Relaxed structures: Hf4Al3

In Hf4Al3, every Al atom was replaced by Zn, Sn or Tl. Each began in the structure of Hf4Al3, and the atoms and the lattice relaxed within its symmetry.

Hf4Al3 (P6/mmm), relaxed in PBEsol (VASP):
{"group": "P6/mmm", "cell": {"a": 5.31, "c": 5.352}, "sites": [["Al", "3f", 0, 0.5, 0], ["Hf", "2d", "1/3", "2/3", 0.5], ["Hf", "2e", 0, 0, 0.2594]]}

Hf4Zn3 (P6/mmm), held on the lattice of Hf4Al3, relaxed in PBEsol (VASP):
{"group": "P6/mmm", "cell": {"a": 5.31, "c": 5.352}, "sites": [["Hf", "2d", "1/3", "2/3", 0.5], ["Hf", "2e", 0, 0, 0.2562], ["Zn", "3f", 0, 0.5, 0]]}
